Relaxed structures: GaAl3N4

One point defect at a time was put into GaAl3N4: N vacancy; Ga-on-Al antisite. The perfect cell has 32 atoms. Its lattice was held, and the atoms relaxed.

A neutral N vacancy in GaAl3N4 (P-43m), 32-atom cell, spin-polarized, relaxed in PBEsol (VASP):
{"group": "R3m", "cell": {"a": 12.464, "c": 7.633}, "sites": [["Al", "9b", 0.0833, 0.1667, 0.1659], ["Al", "9b", 0.1657, 0.0828, 0.8348], ["Al", "18c", 0.0001, 0.2495, 0.499], ["Ga", "3a", 0, 0, 0.5082], ["Ga", "9b", 0.0007, 0.5004, 0.5012], ["N", "9b", 0.0002, 0.5001, 0.7552], ["N", "9b", 0.0855, 0.1709, 0.413], ["N", "9b", 0.1638, 0.0819, 0.0819], ["N", "18c", 0.0863, 0.4164, 0.4144]]}
